Relaxed structures: Sc4InSnC2

In Sc4InSnC2, one Sc atom in 16 (site 1 of 2) was replaced by Nb, La or Ta. All runs used one cell of 32 atoms, in which the atoms and the lattice relaxed.

Sc4InSnC2 (P-6m2), relaxed in r2SCAN+D3(BJ)-ATM+SOC:
{"group": "P-6m2", "cell": {"a": 3.348, "c": 14.957}, "sites": [["C", "2h", "1/3", "2/3", 0.2534], ["In", "1a", 0, 0, 0], ["Sc", "2g", 0, 0, 0.3332], ["Sc", "2i", "2/3", "1/3", 0.1704], ["Sn", "1f", "2/3", "1/3", 0.5]]}

Nb substituting for Sc (site 1 of 2) in Sc4InSnC2 (P-6m2), 1 in 16, relaxed in r2SCAN:
{"group": "P3m1", "cell": {"a": 6.709, "c": 14.895}, "sites": [["C", "1b", "1/3", "2/3", 0.2537], ["C", "1b", "1/3", "2/3", 0.7449], ["C", "3d", 0.3189, 0.1595, 0.2579], ["C", "3d", 0.3338, 0.1669, 0.7459], ["In", "1a", 0, 0, 0.9994], ["In", "3d", 0.5013, 0.0026, 0.0013], ["Nb", "1a", 0, 0, 0.3269], ["Sc", "1a", 0, 0, 0.6666], ["Sc", "1c", "2/3", "1/3", 0.1743], ["Sc", "1c", "2/3", "1/3", 0.8291], ["Sc", "3d", 0.0045, 0.5023, 0.3364], ["Sc", "3d", 0.1666, 0.3331, 0.8292], ["Sc", "3d", 0.1691, 0.3382, 0.1693], ["Sc", "3d", 0.5004, 0.0007, 0.6651], ["Sn", "1c", "2/3", "1/3", 0.4999], ["Sn", "3d", 0.1592, 0.3185, 0.4967]]}

Nb substituting for Sc (site 1 of 2) in Sc4InSnC2 (P-6m2), 1 in 16, relaxed in PBEsol:
{"group": "P3m1", "cell": {"a": 6.628, "c": 14.85}, "sites": [["C", "1b", "1/3", "2/3", 0.2536], ["C", "1b", "1/3", "2/3", 0.7452], ["C", "3d", 0.32, 0.16, 0.2574], ["C", "3d", 0.3337, 0.1669, 0.7461], ["In", "1a", 0, 0, 0.9992], ["In", "3d", 0.5011, 0.0021, 0.0013], ["Nb", "1a", 0, 0, 0.3278], ["Sc", "1a", 0, 0, 0.6662], ["Sc", "1c", "2/3", "1/3", 0.1749], ["Sc", "1c", "2/3", "1/3", 0.8288], ["Sc", "3d", 0.0041, 0.502, 0.336], ["Sc", "3d", 0.1666, 0.3332, 0.8287], ["Sc", "3d", 0.1688, 0.3376, 0.1701], ["Sc", "3d", 0.5003, 0.0006, 0.6651], ["Sn", "1c", "2/3", "1/3", 0.4999], ["Sn", "3d", 0.1614, 0.3228, 0.4968]]}

Nb substituting for Sc (site 1 of 2) in Sc4InSnC2 (P-6m2), 1 in 16, relaxed in r2SCAN+D3(BJ)-ATM+SOC:
{"group": "P3m1", "cell": {"a": 6.683, "c": 14.833}, "sites": [["C", "1b", "1/3", "2/3", 0.2536], ["C", "1b", "1/3", "2/3", 0.745], ["C", "3d", 0.3193, 0.1596, 0.2578], ["C", "3d", 0.3338, 0.1669, 0.746], ["In", "1a", 0, 0, 0.9994], ["In", "3d", 0.5014, 0.0028, 0.0012], ["Nb", "1a", 0, 0, 0.3273], ["Sc", "1a", 0, 0, 0.6664], ["Sc", "1c", "2/3", "1/3", 0.174], ["Sc", "1c", "2/3", "1/3", 0.8294], ["Sc", "3d", 0.0044, 0.5022, 0.3366], ["Sc", "3d", 0.1666, 0.3332, 0.8294], ["Sc", "3d", 0.169, 0.3381, 0.169], ["Sc", "3d", 0.5003, 0.0007, 0.6648], ["Sn", "1c", "2/3", "1/3", 0.4999], ["Sn", "3d", 0.1596, 0.3192, 0.4968]]}

Nb substituting for Sc (site 1 of 2) in Sc4InSnC2 (P-6m2), 1 in 16, relaxed in HSE06:
{"group": "P3m1", "cell": {"a": 6.697, "c": 14.881}, "sites": [["C", "1b", "1/3", "2/3", 0.2536], ["C", "1b", "1/3", "2/3", 0.7447], ["C", "3d", 0.3184, 0.1592, 0.2583], ["C", "3d", 0.3338, 0.1669, 0.7457], ["In", "1a", 0, 0, 0.9996], ["In", "3d", 0.5008, 0.0015, 0.0013], ["Nb", "1a", 0, 0, 0.3268], ["Sc", "1a", 0, 0, 0.6667], ["Sc", "1c", "2/3", "1/3", 0.1745], ["Sc", "1c", "2/3", "1/3", 0.829], ["Sc", "3d", 0.0046, 0.5023, 0.3364], ["Sc", "3d", 0.1665, 0.3331, 0.8289], ["Sc", "3d", 0.1691, 0.3381, 0.1696], ["Sc", "3d", 0.5004, 0.0007, 0.6653], ["Sn", "1c", "2/3", "1/3", 0.4998], ["Sn", "3d", 0.1592, 0.3185, 0.4963]]}

La substituting for Sc (site 1 of 2) in Sc4InSnC2 (P-6m2), 1 in 16, relaxed in r2SCAN:
{"group": "P3m1", "cell": {"a": 6.806, "c": 15.156}, "sites": [["C", "1b", "1/3", "2/3", 0.2505], ["C", "1b", "1/3", "2/3", 0.7501], ["C", "3d", 0.3327, 0.1663, 0.7477], ["C", "3d", 0.3426, 0.1713, 0.2477], ["In", "1a", 0, 0, 0.9996], ["In", "3d", 0.003, 0.5015, 0.9981], ["La", "1a", 0, 0, 0.3505], ["Sc", "1a", 0, 0, 0.667], ["Sc", "1c", "2/3", "1/3", 0.1646], ["Sc", "1c", "2/3", "1/3", 0.8302], ["Sc", "3d", 0.0003, 0.5001, 0.6713], ["Sc", "3d", 0.1663, 0.3326, 0.1679], ["Sc", "3d", 0.1663, 0.3327, 0.8297], ["Sc", "3d", 0.5012, 0.0023, 0.3271], ["Sn", "1c", "2/3", "1/3", 0.4977], ["Sn", "3d", 0.1854, 0.3707, 0.5073]]}

La substituting for Sc (site 1 of 2) in Sc4InSnC2 (P-6m2), 1 in 16, relaxed in PBEsol:
{"group": "P3m1", "cell": {"a": 6.718, "c": 15.119}, "sites": [["C", "1b", "1/3", "2/3", 0.2502], ["C", "1b", "1/3", "2/3", 0.7503], ["C", "3d", 0.3328, 0.1664, 0.7482], ["C", "3d", 0.3427, 0.1713, 0.2469], ["In", "1a", 0, 0, 0.9997], ["In", "3d", 0.0024, 0.5012, 0.9979], ["La", "1a", 0, 0, 0.3481], ["Sc", "1a", 0, 0, 0.6679], ["Sc", "1c", "2/3", "1/3", 0.1646], ["Sc", "1c", "2/3", "1/3", 0.83], ["Sc", "3d", 0.0003, 0.5001, 0.6713], ["Sc", "3d", 0.1664, 0.3327, 0.8297], ["Sc", "3d", 0.1667, 0.3333, 0.168], ["Sc", "3d", 0.501, 0.0019, 0.3273], ["Sn", "1c", "2/3", "1/3", 0.4977], ["Sn", "3d", 0.1811, 0.3621, 0.5078]]}

La substituting for Sc (site 1 of 2) in Sc4InSnC2 (P-6m2), 1 in 16, relaxed in r2SCAN+D3(BJ)-ATM+SOC:
{"group": "P3m1", "cell": {"a": 6.779, "c": 15.089}, "sites": [["C", "1b", "1/3", "2/3", 0.2506], ["C", "1b", "1/3", "2/3", 0.7501], ["C", "3d", 0.3327, 0.1663, 0.7477], ["C", "3d", 0.3426, 0.1713, 0.2476], ["In", "1a", 0, 0, 0.9995], ["In", "3d", 0.003, 0.5015, 0.9981], ["La", "1a", 0, 0, 0.3505], ["Sc", "1a", 0, 0, 0.6667], ["Sc", "1c", "2/3", "1/3", 0.1643], ["Sc", "1c", "2/3", "1/3", 0.8305], ["Sc", "3d", 0.0001, 0.5001, 0.671], ["Sc", "3d", 0.1663, 0.3327, 0.83], ["Sc", "3d", 0.1663, 0.3327, 0.1676], ["Sc", "3d", 0.5011, 0.0022, 0.3275], ["Sn", "1c", "2/3", "1/3", 0.4977], ["Sn", "3d", 0.1849, 0.3699, 0.5073]]}

La substituting for Sc (site 1 of 2) in Sc4InSnC2 (P-6m2), 1 in 16, relaxed in HSE06:
{"group": "P3m1", "cell": {"a": 6.794, "c": 15.162}, "sites": [["C", "1b", "1/3", "2/3", 0.2509], ["C", "1b", "1/3", "2/3", 0.7496], ["C", "3d", 0.3328, 0.1664, 0.7473], ["C", "3d", 0.3425, 0.1713, 0.2482], ["In", "1a", 0, 0, 0.9994], ["In", "3d", 0.0029, 0.5015, 0.9982], ["La", "1a", 0, 0, 0.3503], ["Sc", "1a", 0, 0, 0.6671], ["Sc", "1c", "2/3", "1/3", 0.1652], ["Sc", "1c", "2/3", "1/3", 0.8295], ["Sc", "3d", 0.0005, 0.5002, 0.6712], ["Sc", "3d", 0.1663, 0.3325, 0.1686], ["Sc", "3d", 0.1664, 0.3328, 0.8291], ["Sc", "3d", 0.5012, 0.0024, 0.3271], ["Sn", "1c", "2/3", "1/3", 0.4978], ["Sn", "3d", 0.1849, 0.3697, 0.507]]}

Ta substituting for Sc (site 1 of 2) in Sc4InSnC2 (P-6m2), 1 in 16, relaxed in r2SCAN:
{"group": "P3m1", "cell": {"a": 6.709, "c": 14.876}, "sites": [["C", "1b", "1/3", "2/3", 0.2537], ["C", "1b", "1/3", "2/3", 0.7446], ["C", "3d", 0.3178, 0.1589, 0.2585], ["C", "3d", 0.3338, 0.1669, 0.7458], ["In", "1a", 0, 0, 0.9994], ["In", "3d", 0.5017, 0.0033, 0.0013], ["Sc", "1a", 0, 0, 0.6666], ["Sc", "1c", "2/3", "1/3", 0.1747], ["Sc", "1c", "2/3", "1/3", 0.829], ["Sc", "3d", 0.0047, 0.5024, 0.3367], ["Sc", "3d", 0.1666, 0.3332, 0.8291], ["Sc", "3d", 0.1692, 0.3383, 0.1691], ["Sc", "3d", 0.5004, 0.0009, 0.6648], ["Sn", "1c", "2/3", "1/3", 0.4999], ["Sn", "3d", 0.1586, 0.3172, 0.4965], ["Ta", "1a", 0, 0, 0.3267]]}

Ta substituting for Sc (site 1 of 2) in Sc4InSnC2 (P-6m2), 1 in 16, relaxed in PBEsol:
{"group": "P3m1", "cell": {"a": 6.629, "c": 14.834}, "sites": [["C", "1b", "1/3", "2/3", 0.2536], ["C", "1b", "1/3", "2/3", 0.745], ["C", "3d", 0.3192, 0.1596, 0.2579], ["C", "3d", 0.3337, 0.1669, 0.746], ["In", "1a", 0, 0, 0.9992], ["In", "3d", 0.5013, 0.0026, 0.0014], ["Sc", "1a", 0, 0, 0.6662], ["Sc", "1c", "2/3", "1/3", 0.1752], ["Sc", "1c", "2/3", "1/3", 0.8288], ["Sc", "3d", 0.0043, 0.5021, 0.3362], ["Sc", "3d", 0.1666, 0.3333, 0.8287], ["Sc", "3d", 0.1689, 0.3378, 0.1699], ["Sc", "3d", 0.5004, 0.0007, 0.6649], ["Sn", "1c", "2/3", "1/3", 0.4998], ["Sn", "3d", 0.1609, 0.3219, 0.4967], ["Ta", "1a", 0, 0, 0.3275]]}

Ta substituting for Sc (site 1 of 2) in Sc4InSnC2 (P-6m2), 1 in 16, relaxed in r2SCAN+D3(BJ)-ATM+SOC:
{"group": "P3m1", "cell": {"a": 6.683, "c": 14.813}, "sites": [["C", "1b", "1/3", "2/3", 0.2536], ["C", "1b", "1/3", "2/3", 0.7447], ["C", "3d", 0.3181, 0.1591, 0.2584], ["C", "3d", 0.3338, 0.1669, 0.7459], ["In", "1a", 0, 0, 0.9994], ["In", "3d", 0.5017, 0.0035, 0.0013], ["Sc", "1a", 0, 0, 0.6664], ["Sc", "1c", "2/3", "1/3", 0.1744], ["Sc", "1c", "2/3", "1/3", 0.8293], ["Sc", "3d", 0.0047, 0.5023, 0.3369], ["Sc", "3d", 0.1666, 0.3333, 0.8294], ["Sc", "3d", 0.1691, 0.3382, 0.1689], ["Sc", "3d", 0.5004, 0.0008, 0.6645], ["Sn", "1c", "2/3", "1/3", 0.4999], ["Sn", "3d", 0.1589, 0.3179, 0.4966], ["Ta", "1a", 0, 0, 0.3271]]}

Ta substituting for Sc (site 1 of 2) in Sc4InSnC2 (P-6m2), 1 in 16, relaxed in HSE06:
{"group": "P3m1", "cell": {"a": 6.699, "c": 14.865}, "sites": [["C", "1b", "1/3", "2/3", 0.2535], ["C", "1b", "1/3", "2/3", 0.7445], ["C", "3d", 0.3181, 0.159, 0.2587], ["C", "3d", 0.3338, 0.1669, 0.7456], ["In", "1a", 0, 0, 0.9996], ["In", "3d", 0.5011, 0.0022, 0.0013], ["Sc", "1a", 0, 0, 0.6667], ["Sc", "1c", "2/3", "1/3", 0.1748], ["Sc", "1c", "2/3", "1/3", 0.8289], ["Sc", "3d", 0.0047, 0.5023, 0.3366], ["Sc", "3d", 0.1666, 0.3332, 0.8289], ["Sc", "3d", 0.1691, 0.3383, 0.1694], ["Sc", "3d", 0.5004, 0.0008, 0.6651], ["Sn", "1c", "2/3", "1/3", 0.4998], ["Sn", "3d", 0.1589, 0.3178, 0.4963], ["Ta", "1a", 0, 0, 0.3267]]}
